Computed properties of K2ScTlBr6 (R3)

This crystal was derived from K2ScTlCl6 (R3) by rearranging the K and Tl atoms into a pattern of space group R3, then replacing Cl by Br.

How was it computed?
PBEsol: plane-wave DFT (GPAW), gave the structure
HSE06: hybrid DFT (VASP), at the PBEsol geometry
PET-MAD-S 1.6+D3(BJ): machine-learned potential, relaxed for itself

Computing times, on virtual CPUs of a shared Intel Xeon server
Method | k-points | One run
PBEsol (GPAW) | 4×4×4 | 18 min on 8 CPUs
r2SCAN (VASP) | 4×4×4 | not given
HSE06 (VASP) | 2×2×2 | not given
PET-MAD-S 1.6+D3(BJ) | n/a | under 1 s on 1 CPU
One run is the wall time to compute the 20-atom cell from scratch, at fixed geometry with those k-points, plus any analysis of its bands, orbitals and charges, which differs between methods.

Spin-orbit coupling is left out of the properties listed below, though the crystal holds Tl. The formation energy's elemental references include the Br2 molecule.

Where are the atoms?
The crystal is trigonal, R3 (No. 146, hexagonal axes), with a = 7.853 Å, c = 39.544 Å. Its sites are Br 9b (0.0279, 0.6097, 0.2797), 9b (0.2543, 0.2960, 0.1133), 9b (0.2807, 0.0240, 0.1910), 9b (0.4191, 0.0447, 0.0231); K 3a (0, 0, 0.0026), 3a (0, 0, 0.2575), 3a (0, 0, 0.7549), 3a (0, 0, 0.8953); Tl 3a (0, 0, 0.4972), 3a (0, 0, 0.3975); Sc 3a (0, 0, 0.1511), 3a (0, 0, 0.6492).

What does the calculation predict?
Property | Method and value
Band gap (eV) | PBEsol gives 2.90, HSE06 gives 4.18
Formation energy (eV/atom) | PBEsol gives −1.691, PET-MAD-S 1.6+D3(BJ) gives −1.957
Volume per atom (Å³) | PBEsol gives 35.20, PET-MAD-S 1.6+D3(BJ) gives 35.21
Bulk modulus (GPa) | PET-MAD-S 1.6+D3(BJ) gives 15

In PBEsol the gap is nearly direct; the valence edge is mainly Br p; the conduction edge is mainly Sc d.

What is known of its stability?
At 0 K, PET-MAD-S 1.6+D3(BJ) finds no imaginary vibration in a supercell of 80 atoms.